Relaxed structures: Hf4SnGe

The amount of Al in Hf4SnGe was varied, by putting it in place of one Ge atom in cells of 48 and 24 atoms. In each cell the atoms and the lattice relaxed.

Hf4SnGe (P4/mcc), relaxed in r2SCAN+D3(BJ)-ATM:
{"group": "P4/mcc", "cell": {"a": 6.719, "c": 5.436}, "sites": [["Ge", "2c", 0.5, 0.5, 0.25], ["Hf", "8m", 0.1614, 0.3564, 0], ["Sn", "2a", 0, 0, 0.25]]}

Hf4SnGe (P4/mcc), relaxed in HSE06:
{"group": "P4/mcc", "cell": {"a": 6.762, "c": 5.443}, "sites": [["Ge", "2c", 0.5, 0.5, 0.25], ["Hf", "8m", 0.161, 0.356, 0], ["Sn", "2a", 0, 0, 0.25]]}

Hf4SnGe (P4/mcc), relaxed in HSE03:
{"group": "P4/mcc", "cell": {"a": 6.765, "c": 5.45}, "sites": [["Ge", "2c", 0.5, 0.5, 0.25], ["Hf", "8m", 0.1612, 0.356, 0], ["Sn", "2a", 0, 0, 0.25]]}

Al substituting for Ge in Hf4SnGe (P4/mcc), 12.5% Al, relaxed in r2SCAN:
{"group": "I422", "cell": {"a": 13.504, "c": 10.894}, "sites": [["Al", "2b", 0, 0, 0.5], ["Ge", "2a", 0, 0, 0], ["Ge", "4c", 0, 0.5, 0], ["Ge", "4d", 0, 0.5, 0.25], ["Ge", "4e", 0, 0, 0.2554], ["Hf", "16k", 0.0714, 0.3307, 0.8748], ["Hf", "16k", 0.0715, 0.1685, 0.1243], ["Hf", "16k", 0.0717, 0.1707, 0.6238], ["Hf", "16k", 0.072, 0.3316, 0.3751], ["Sn", "8g", 0.2495, 0.2495, 0], ["Sn", "8j", 0.2498, 0.2502, 0.25]]}

Al substituting for Ge in Hf4SnGe (P4/mcc), 12.5% Al, relaxed in PBEsol:
{"group": "I422", "cell": {"a": 13.388, "c": 10.839}, "sites": [["Al", "2a", 0, 0, 0], ["Ge", "2b", 0, 0, 0.5], ["Ge", "4c", 0, 0.5, 0], ["Ge", "4d", 0, 0.5, 0.25], ["Ge", "4e", 0, 0, 0.245], ["Hf", "16k", 0.0712, 0.3309, 0.3749], ["Hf", "16k", 0.0714, 0.1685, 0.6245], ["Hf", "16k", 0.0715, 0.1708, 0.1242], ["Hf", "16k", 0.0719, 0.3318, 0.8751], ["Sn", "8g", 0.2495, 0.2495, 0.5], ["Sn", "8j", 0.2498, 0.2502, 0.75]]}

Al substituting for Ge in Hf4SnGe (P4/mcc), 25% Al, relaxed in r2SCAN:
{"group": "I422", "cell": {"a": 9.566, "c": 10.888}, "sites": [["Al", "2b", 0, 0, 0.5], ["Ge", "2a", 0, 0, 0], ["Ge", "4e", 0, 0, 0.2556], ["Hf", "16k", 0.0957, 0.2398, 0.8759], ["Hf", "16k", 0.0997, 0.2424, 0.3759], ["Sn", "4c", 0, 0.5, 0], ["Sn", "4d", 0, 0.5, 0.25]]}

Al substituting for Ge in Hf4SnGe (P4/mcc), 25% Al, relaxed in PBEsol:
{"group": "I422", "cell": {"a": 9.485, "c": 10.832}, "sites": [["Al", "2b", 0, 0, 0.5], ["Ge", "2a", 0, 0, 0], ["Ge", "4e", 0, 0, 0.2553], ["Hf", "16k", 0.0957, 0.2397, 0.8757], ["Hf", "16k", 0.0998, 0.2423, 0.3755], ["Sn", "4c", 0, 0.5, 0], ["Sn", "4d", 0, 0.5, 0.25]]}

Al substituting for Ge in Hf4SnGe (P4/mcc), 25% Al, relaxed in r2SCAN+D3(BJ)-ATM:
{"group": "I422", "cell": {"a": 9.536, "c": 10.858}, "sites": [["Al", "2b", 0, 0, 0.5], ["Ge", "2a", 0, 0, 0], ["Ge", "4e", 0, 0, 0.2556], ["Hf", "16k", 0.0958, 0.2399, 0.8758], ["Hf", "16k", 0.0997, 0.2424, 0.3758], ["Sn", "4c", 0, 0.5, 0], ["Sn", "4d", 0, 0.5, 0.25]]}

Al substituting for Ge in Hf4SnGe (P4/mcc), 25% Al, relaxed in HSE06:
{"group": "I422", "cell": {"a": 9.602, "c": 10.873}, "sites": [["Al", "2b", 0, 0, 0.5], ["Ge", "2a", 0, 0, 0], ["Ge", "4e", 0, 0, 0.2549], ["Hf", "16k", 0.096, 0.2403, 0.8764], ["Hf", "16k", 0.0997, 0.2427, 0.3764], ["Sn", "4c", 0, 0.5, 0], ["Sn", "4d", 0, 0.5, 0.25]]}

Al substituting for Ge in Hf4SnGe (P4/mcc), 25% Al, relaxed in HSE03:
{"group": "I422", "cell": {"a": 9.605, "c": 10.887}, "sites": [["Al", "2b", 0, 0, 0.5], ["Ge", "2a", 0, 0, 0], ["Ge", "4e", 0, 0, 0.255], ["Hf", "16k", 0.0959, 0.2402, 0.8762], ["Hf", "16k", 0.0996, 0.2426, 0.3761], ["Sn", "4c", 0, 0.5, 0], ["Sn", "4d", 0, 0.5, 0.25]]}
